Crystal record: La2TaPO8 (Cm)

The starting structure is that of LaTaO4 (Cmc2_1), with half of the Ta replaced by P in one ordered arrangement.

Method
The geometry is from PBE (our DFT code, 420 eV cutoff) under symmetry constraints. Single-point runs followed with the hybrid PBEsol0 (our DFT code). Values from the machine-learned potential MACE-MPA-0 follow a separate relaxation.

Computing times, on virtual CPUs of a shared Intel Xeon (Granite Rapids) server
Method | k-points | One run
PBE (our DFT code) | 6×6×5 | 46 s on 4 CPUs
r2SCAN (VASP) | 6×6×5 | not given
PBEsol0 (our DFT code) | 4×4×3 | 8.2 min on 1 CPU
MACE-MPA-0 | n/a | under 1 s on 1 CPU
One run is the wall time to compute the 12-atom cell from scratch, at fixed geometry with those k-points, plus any analysis of its bands, orbitals and charges, which differs between methods.

A machine-learned potential finds that this structure, once disturbed, distorts and gains at least 161 meV per atom. The formation energy's elemental references include orthorhombic P.

Structure
data_La2TaPO8
_symmetry_space_group_name_H-M 'Cm'
_symmetry_Int_Tables_number 8
_cell_length_a 14.396
_cell_length_b 3.958
_cell_length_c 5.356
_cell_angle_alpha 90
_cell_angle_beta 93.52
_cell_angle_gamma 90
loop_
_atom_site_label
_atom_site_fract_x
_atom_site_fract_y
_atom_site_fract_z
O1 0.0742 0 0.2649
O2 0.9054 0 0.7473
O3 0.5064 0 0.9412
O4 0.4694 0 0.4885
O5 0.3137 0 0.5648
O6 0.6963 0 0.1002
O7 0.3426 0 0.0081
O8 0.6598 0 0.5818
P1 0.4092 0 0.7644
La1 0.1799 0 0.8212
La2 0.8606 0 0.3013
Ta1 0.5825 0 0.2829

Properties
Method | Band gap (eV) | Formation energy (eV/atom) | Volume per atom (Å³)
PBE | 2.50 | −2.836 | 12.69
PBEsol0 | 4.73 | n/a | n/a
MACE-MPA-0 | n/a | −3.040 | 12.60

In PBE the gap is indirect; the valence edge is mainly O p; the conduction edge is mainly Ta d.

Stability
At 0 K, MACE-MPA-0 finds it unstable, with imaginary vibration at the zone centre (down to 544i cm⁻¹).